Relaxed structures: BiSCl

In BiSCl, a fraction x of the S atoms was replaced by Se. Every composition used one cell of 12 atoms with 4 of these sites, and the atoms and the lattice relaxed.

BiSCl (Pnma), relaxed in vdW-DF-C09 (SIESTA):
{"group": "Pnma", "cell": {"a": 7.651, "b": 4.016, "c": 9.715}, "sites": [["Bi", "4c", 0.1565, 0.75, 0.1335], ["Cl", "4c", 0.0116, 0.75, 0.685], ["S", "4c", 0.1809, 0.25, 0.9427]]}

Bi4SeS3Cl4 (Pm), relaxed in r2SCAN+D3(BJ) (VASP):
{"group": "Pm", "cell": {"a": 7.729, "b": 4.0, "c": 10.266, "beta": 90.6}, "sites": [["Bi", "1a", 0.3613, 0, 0.6298], ["Bi", "1a", 0.8679, 0, 0.8611], ["Bi", "1b", 0.1388, 0.5, 0.134], ["Bi", "1b", 0.6378, 0.5, 0.3725], ["Cl", "1a", 0.4769, 0, 0.2034], ["Cl", "1a", 0.9813, 0, 0.3031], ["Cl", "1b", 0.03, 0.5, 0.6945], ["Cl", "1b", 0.5182, 0.5, 0.797], ["S", "1a", 0.1831, 0, 0.9572], ["S", "1a", 0.6818, 0, 0.5476], ["S", "1b", 0.3195, 0.5, 0.4533], ["Se", "1b", 0.8034, 0.5, 0.0465]]}

Bi4SeS3Cl4 (Pm), relaxed in rev-vdW-DF2 (VASP):
{"group": "Pm", "cell": {"a": 7.736, "b": 4.011, "c": 10.201, "beta": 90.67}, "sites": [["Bi", "1a", 0.3567, 0, 0.6301], ["Bi", "1a", 0.864, 0, 0.8602], ["Bi", "1b", 0.1429, 0.5, 0.1344], ["Bi", "1b", 0.6423, 0.5, 0.3728], ["Cl", "1a", 0.4784, 0, 0.2004], ["Cl", "1a", 0.9817, 0, 0.3064], ["Cl", "1b", 0.0291, 0.5, 0.6906], ["Cl", "1b", 0.5169, 0.5, 0.8001], ["S", "1a", 0.1843, 0, 0.9546], ["S", "1a", 0.6825, 0, 0.5509], ["S", "1b", 0.3189, 0.5, 0.4504], ["Se", "1b", 0.8023, 0.5, 0.0492]]}

Bi4SeS3Cl4 (Pm), relaxed in r2SCAN+D4 (VASP):
{"group": "Pm", "cell": {"a": 7.694, "b": 3.996, "c": 10.418, "beta": 90.58}, "sites": [["Bi", "1a", 0.3634, 0, 0.6291], ["Bi", "1a", 0.8694, 0, 0.862], ["Bi", "1b", 0.1366, 0.5, 0.1335], ["Bi", "1b", 0.6361, 0.5, 0.3727], ["Cl", "1a", 0.4743, 0, 0.207], ["Cl", "1a", 0.978, 0, 0.2992], ["Cl", "1b", 0.0331, 0.5, 0.6991], ["Cl", "1b", 0.5218, 0.5, 0.793], ["S", "1a", 0.185, 0, 0.9595], ["S", "1a", 0.6843, 0, 0.5453], ["S", "1b", 0.3172, 0.5, 0.4552], ["Se", "1b", 0.8008, 0.5, 0.0446]]}

Bi4SeS3Cl4 (Pm), relaxed in vdW-DF-C09 (SIESTA):
{"group": "Pm", "cell": {"a": 7.606, "b": 4.027, "c": 10.005, "beta": 90.71}, "sites": [["Bi", "1a", 0.3437, 0, 0.6305], ["Bi", "1a", 0.8522, 0, 0.8596], ["Bi", "1b", 0.1559, 0.5, 0.1342], ["Bi", "1b", 0.6547, 0.5, 0.374], ["Cl", "1a", 0.4825, 0, 0.1976], ["Cl", "1a", 0.9871, 0, 0.3109], ["Cl", "1b", 0.0213, 0.5, 0.685], ["Cl", "1b", 0.5118, 0.5, 0.8036], ["S", "1a", 0.1878, 0, 0.9477], ["S", "1a", 0.6839, 0, 0.5574], ["S", "1b", 0.3168, 0.5, 0.4448], ["Se", "1b", 0.8022, 0.5, 0.0546]]}

Bi2SeSCl2 (Pmc21), relaxed in r2SCAN+D3(BJ) (VASP):
{"group": "Pmc2_1", "cell": {"a": 3.997, "b": 11.128, "c": 7.355}, "sites": [["Bi", "2a", 0, 0.1251, 0.3623], ["Bi", "2b", 0.5, 0.379, 0.6322], ["Cl", "2a", 0, 0.4683, 0.9599], ["Cl", "2b", 0.5, 0.032, 0.0308], ["S", "2b", 0.5, 0.2858, 0.3025], ["Se", "2a", 0, 0.209, 0.7122]]}

Bi2SeSCl2 (Pmc21), relaxed in rev-vdW-DF2 (VASP):
{"group": "Pmc2_1", "cell": {"a": 4.008, "b": 11.002, "c": 7.404}, "sites": [["Bi", "2a", 0, 0.1252, 0.3576], ["Bi", "2b", 0.5, 0.38, 0.6365], ["Cl", "2a", 0, 0.4634, 0.9635], ["Cl", "2b", 0.5, 0.0359, 0.0284], ["S", "2b", 0.5, 0.2897, 0.3024], ["Se", "2a", 0, 0.2056, 0.7116]]}

Bi2SeSCl2 (Pmc21), relaxed in r2SCAN+D4 (VASP):
{"group": "Pmc2_1", "cell": {"a": 3.992, "b": 11.263, "c": 7.333}, "sites": [["Bi", "2a", 0, 0.1248, 0.3649], ["Bi", "2b", 0.5, 0.3786, 0.6299], ["Cl", "2a", 0, 0.4715, 0.9559], ["Cl", "2b", 0.5, 0.0296, 0.034], ["S", "2b", 0.5, 0.2834, 0.3009], ["Se", "2a", 0, 0.2109, 0.7144]]}

Bi2SeSCl2 (Pmc21), relaxed in vdW-DF-C09 (SIESTA) (doubtful: it relaxed to a cell whose proportions differ from the given one's by over 8%):
{"group": "Pmc2_1", "cell": {"a": 4.038, "b": 10.399, "c": 7.476}, "sites": [["Bi", "2a", 0, 0.1242, 0.3446], ["Bi", "2b", 0.5, 0.3855, 0.6492], ["Cl", "2a", 0, 0.4499, 0.9766], ["Cl", "2b", 0.5, 0.0461, 0.0194], ["S", "2b", 0.5, 0.3017, 0.3068], ["Se", "2a", 0, 0.1975, 0.7034]]}

Bi4Se3SCl4 (Pm), relaxed in r2SCAN+D3(BJ) (VASP):
{"group": "Pm", "cell": {"a": 7.212, "b": 4.006, "c": 11.472, "beta": 90.2}, "sites": [["Bi", "1a", 0.137, 0, 0.8784], ["Bi", "1a", 0.6351, 0, 0.6283], ["Bi", "1b", 0.367, 0.5, 0.3715], ["Bi", "1b", 0.8663, 0.5, 0.125], ["Cl", "1a", 0.0438, 0, 0.2735], ["Cl", "1a", 0.5403, 0, 0.2217], ["Cl", "1b", 0.4599, 0.5, 0.7794], ["Cl", "1b", 0.9662, 0.5, 0.7266], ["S", "1b", 0.2011, 0.5, 0.0337], ["Se", "1a", 0.2821, 0, 0.5364], ["Se", "1a", 0.7799, 0, 0.9613], ["Se", "1b", 0.7212, 0.5, 0.4642]]}

Bi4Se3SCl4 (Pm), relaxed in rev-vdW-DF2 (VASP):
{"group": "Pm", "cell": {"a": 7.209, "b": 4.012, "c": 11.455, "beta": 90.24}, "sites": [["Bi", "1a", 0.1414, 0, 0.8789], ["Bi", "1a", 0.6391, 0, 0.6283], ["Bi", "1b", 0.3631, 0.5, 0.3713], ["Bi", "1b", 0.8621, 0.5, 0.1248], ["Cl", "1a", 0.0416, 0, 0.2762], ["Cl", "1a", 0.5385, 0, 0.2187], ["Cl", "1b", 0.4614, 0.5, 0.782], ["Cl", "1b", 0.9681, 0.5, 0.7244], ["S", "1b", 0.2033, 0.5, 0.0364], ["Se", "1a", 0.2797, 0, 0.5386], ["Se", "1a", 0.7776, 0, 0.9586], ["Se", "1b", 0.7239, 0.5, 0.4617]]}

Bi4Se3SCl4 (Pm), relaxed in r2SCAN+D4 (VASP):
{"group": "Pm", "cell": {"a": 7.238, "b": 4.004, "c": 11.519, "beta": 90.19}, "sites": [["Bi", "1a", 0.1345, 0, 0.8776], ["Bi", "1a", 0.6326, 0, 0.629], ["Bi", "1b", 0.3693, 0.5, 0.3711], ["Bi", "1b", 0.8686, 0.5, 0.1256], ["Cl", "1a", 0.0465, 0, 0.2724], ["Cl", "1a", 0.543, 0, 0.2229], ["Cl", "1b", 0.4577, 0.5, 0.7783], ["Cl", "1b", 0.9639, 0.5, 0.7274], ["S", "1b", 0.2008, 0.5, 0.0324], ["Se", "1a", 0.2823, 0, 0.5353], ["Se", "1a", 0.78, 0, 0.9626], ["Se", "1b", 0.7207, 0.5, 0.4655]]}

Bi4Se3SCl4 (Pm), relaxed in vdW-DF-C09 (SIESTA):
{"group": "Pm", "cell": {"a": 7.068, "b": 4.03, "c": 11.227, "beta": 90.32}, "sites": [["Bi", "1a", 0.1545, 0, 0.8798], ["Bi", "1a", 0.6519, 0, 0.6284], ["Bi", "1b", 0.3508, 0.5, 0.3708], ["Bi", "1b", 0.8493, 0.5, 0.1248], ["Cl", "1a", 0.0331, 0, 0.2789], ["Cl", "1a", 0.5297, 0, 0.2148], ["Cl", "1b", 0.4681, 0.5, 0.7845], ["Cl", "1b", 0.9749, 0.5, 0.7221], ["S", "1b", 0.2088, 0.5, 0.0432], ["Se", "1a", 0.276, 0, 0.5437], ["Se", "1a", 0.7749, 0, 0.9528], ["Se", "1b", 0.7282, 0.5, 0.4561]]}

BiSeCl (Pnma), relaxed in r2SCAN+D3(BJ) (VASP):
{"group": "Pnma", "cell": {"a": 7.141, "b": 4.02, "c": 11.683}, "sites": [["Bi", "4c", 0.1346, 0.75, 0.1258], ["Cl", "4c", 0.042, 0.75, 0.7269], ["Se", "4c", 0.2224, 0.25, 0.9647]]}

BiSeCl (Pnma), relaxed in rev-vdW-DF2 (VASP):
{"group": "Pnma", "cell": {"a": 7.124, "b": 4.025, "c": 11.699}, "sites": [["Bi", "4c", 0.1386, 0.75, 0.1256], ["Cl", "4c", 0.0403, 0.75, 0.7247], ["Se", "4c", 0.2256, 0.25, 0.9626]]}

BiSeCl (Pnma), relaxed in r2SCAN+D4 (VASP):
{"group": "Pnma", "cell": {"a": 7.181, "b": 4.019, "c": 11.704}, "sites": [["Bi", "4c", 0.1322, 0.75, 0.1265], ["Cl", "4c", 0.0439, 0.75, 0.7274], ["Se", "4c", 0.2214, 0.25, 0.9658]]}

BiSeCl (Pnma), relaxed in vdW-DF-C09 (SIESTA):
{"group": "Pnma", "cell": {"a": 6.895, "b": 4.034, "c": 11.611}, "sites": [["Bi", "4c", 0.1521, 0.75, 0.1245], ["Cl", "4c", 0.0326, 0.75, 0.7239], ["Se", "4c", 0.2341, 0.25, 0.9581]]}
